Relaxed structures: SrLa3Zn2

In SrLa3Zn2, one Zn atom in 8 was replaced by Mg, Al or Cu. All runs used one cell of 24 atoms, in which the atoms and the lattice relaxed.

SrLa3Zn2 (P4/mmm), relaxed in r2SCAN:
{"group": "P4/mmm", "cell": {"a": 3.864, "c": 13.306}, "sites": [["La", "1d", 0.5, 0.5, 0.5], ["La", "2h", 0.5, 0.5, 0.2421], ["Sr", "1a", 0, 0, 0], ["Zn", "2g", 0, 0, 0.3653]]}

SrLa3Zn2 (P4/mmm), relaxed in PBEsol:
{"group": "P4/mmm", "cell": {"a": 3.787, "c": 12.911}, "sites": [["La", "1d", 0.5, 0.5, 0.5], ["La", "2h", 0.5, 0.5, 0.2355], ["Sr", "1a", 0, 0, 0], ["Zn", "2g", 0, 0, 0.3632]]}

Mg substituting for Zn in SrLa3Zn2 (P4/mmm), 1 in 8, relaxed in r2SCAN:
{"group": "I4mm", "cell": {"a": 7.759, "c": 26.692}, "sites": [["La", "8c", 0.2376, 0.2376, 0.6183], ["La", "8c", 0.2445, 0.2445, 0.753], ["La", "8c", 0.2474, 0.2474, 0.3791], ["Mg", "2a", 0, 0, 0.1826], ["Sr", "2a", 0, 0, 0.0016], ["Sr", "2a", 0, 0, 0.4976], ["Sr", "4b", 0, 0.5, 0.4992], ["Zn", "2a", 0, 0, 0.3124], ["Zn", "2a", 0, 0, 0.6841], ["Zn", "2a", 0, 0, 0.8216], ["Zn", "4b", 0, 0.5, 0.1816], ["Zn", "4b", 0, 0.5, 0.3185]]}

Mg substituting for Zn in SrLa3Zn2 (P4/mmm), 1 in 8, relaxed in PBEsol:
{"group": "I4mm", "cell": {"a": 7.604, "c": 25.917}, "sites": [["La", "8c", 0.2392, 0.2392, 0.6154], ["La", "8c", 0.2442, 0.2442, 0.7523], ["La", "8c", 0.2477, 0.2477, 0.3824], ["Mg", "2a", 0, 0, 0.1814], ["Sr", "2a", 0, 0, 0.0013], ["Sr", "2a", 0, 0, 0.4981], ["Sr", "4b", 0, 0.5, 0.4996], ["Zn", "2a", 0, 0, 0.314], ["Zn", "2a", 0, 0, 0.6826], ["Zn", "2a", 0, 0, 0.8225], ["Zn", "4b", 0, 0.5, 0.1809], ["Zn", "4b", 0, 0.5, 0.3193]]}

Al substituting for Zn in SrLa3Zn2 (P4/mmm), 1 in 8, relaxed in r2SCAN:
{"group": "I4mm", "cell": {"a": 7.737, "c": 26.64}, "sites": [["Al", "2a", 0, 0, 0.1889], ["La", "8c", 0.2436, 0.2436, 0.3787], ["La", "8c", 0.2437, 0.2437, 0.7509], ["La", "8c", 0.2476, 0.2476, 0.1207], ["Sr", "2a", 0, 0, 0.5018], ["Sr", "2a", 0, 0, 0.9976], ["Sr", "4b", 0, 0.5, 0.4993], ["Zn", "2a", 0, 0, 0.308], ["Zn", "2a", 0, 0, 0.6778], ["Zn", "2a", 0, 0, 0.8249], ["Zn", "4b", 0, 0.5, 0.1831], ["Zn", "4b", 0, 0.5, 0.3172]]}

Al substituting for Zn in SrLa3Zn2 (P4/mmm), 1 in 8, relaxed in PBEsol:
{"group": "I4mm", "cell": {"a": 7.587, "c": 25.838}, "sites": [["Al", "2a", 0, 0, 0.1864], ["La", "8c", 0.2442, 0.2442, 0.7508], ["La", "8c", 0.2448, 0.2448, 0.3821], ["La", "8c", 0.2482, 0.2482, 0.1175], ["Sr", "2a", 0, 0, 0.5014], ["Sr", "2a", 0, 0, 0.9984], ["Sr", "4b", 0, 0.5, 0.4993], ["Zn", "2a", 0, 0, 0.3105], ["Zn", "2a", 0, 0, 0.6775], ["Zn", "2a", 0, 0, 0.8249], ["Zn", "4b", 0, 0.5, 0.1821], ["Zn", "4b", 0, 0.5, 0.3184]]}

Cu substituting for Zn in SrLa3Zn2 (P4/mmm), 1 in 8, spin-polarized, relaxed in r2SCAN (doubtful: the cells may be in different spin or electronic states, so their differences needn't come from the stated change):
{"group": "I4mm", "cell": {"a": 7.649, "c": 27.051}, "sites": [["Cu", "2a", 0, 0, 0.1795], ["La", "8c", 0.2458, 0.2458, 0.2496], ["La", "8c", 0.2473, 0.2473, 0.1208], ["La", "8c", 0.2481, 0.2481, 0.8796], ["Sr", "2a", 0, 0, 0.0003], ["Sr", "2a", 0, 0, 0.5], ["Sr", "4b", 0, 0.5, 0.0005], ["Zn", "2a", 0, 0, 0.321], ["Zn", "2a", 0, 0, 0.6848], ["Zn", "2a", 0, 0, 0.8136], ["Zn", "4b", 0, 0.5, 0.1832], ["Zn", "4b", 0, 0.5, 0.3167]]}

Cu substituting for Zn in SrLa3Zn2 (P4/mmm), 1 in 8, spin-polarized, relaxed in PBEsol:
{"group": "I4mm", "cell": {"a": 7.542, "c": 25.878}, "sites": [["Cu", "2a", 0, 0, 0.1793], ["La", "8c", 0.2463, 0.2463, 0.1184], ["La", "8c", 0.2465, 0.2465, 0.2493], ["La", "8c", 0.2478, 0.2478, 0.8823], ["Sr", "2a", 0, 0, 0.5004], ["Sr", "2a", 0, 0, 0.9997], ["Sr", "4b", 0, 0.5, 0.0005], ["Zn", "2a", 0, 0, 0.322], ["Zn", "2a", 0, 0, 0.6825], ["Zn", "2a", 0, 0, 0.8154], ["Zn", "4b", 0, 0.5, 0.1818], ["Zn", "4b", 0, 0.5, 0.3181]]}
